Relaxed structures: CaSiO3

In CaSiO3, a fraction x of the Si atoms was replaced by Ge. Every composition used one cell of 10 atoms with 2 of these sites, and the atoms and the lattice relaxed.

CaSiO3 (Pm-3m), relaxed in TM (VASP):
{"group": "Pm-3m", "cell": {"a": 3.581}, "sites": [["Ca", "1a", 0, 0, 0], ["O", "3c", 0, 0.5, 0.5], ["Si", "1b", 0.5, 0.5, 0.5]]}

Ca2SiGeO6 (Fm-3m), unstable to distortion according to a learned potential, relaxed in TM (VASP):
{"group": "Fm-3m", "cell": {"a": 7.333}, "sites": [["Ca", "8c", 0.25, 0.25, 0.25], ["Ge", "4b", 0, 0, 0.5], ["O", "24e", 0, 0, 0.2436], ["Si", "4a", 0, 0, 0]]}

Ca2SiGeO6 (Fm-3m), unstable to distortion according to a learned potential, relaxed in r2SCAN+D3(BJ) (our DFT code):
{"group": "Fm-3m", "cell": {"a": 7.278}, "sites": [["Ca", "8c", 0.25, 0.25, 0.25], ["Ge", "4b", 0, 0, 0.5], ["O", "24e", 0, 0, 0.244], ["Si", "4a", 0, 0, 0]]}

CaGeO3 (Pm-3m), relaxed in TM (VASP):
{"group": "Pm-3m", "cell": {"a": 3.755}, "sites": [["Ca", "1a", 0, 0, 0], ["Ge", "1b", 0.5, 0.5, 0.5], ["O", "3c", 0, 0.5, 0.5]]}

CaGeO3 (Pm-3m), relaxed in r2SCAN+D3(BJ) (our DFT code):
{"group": "Pm-3m", "cell": {"a": 3.721}, "sites": [["Ca", "1a", 0, 0, 0], ["Ge", "1b", 0.5, 0.5, 0.5], ["O", "3c", 0, 0.5, 0.5]]}
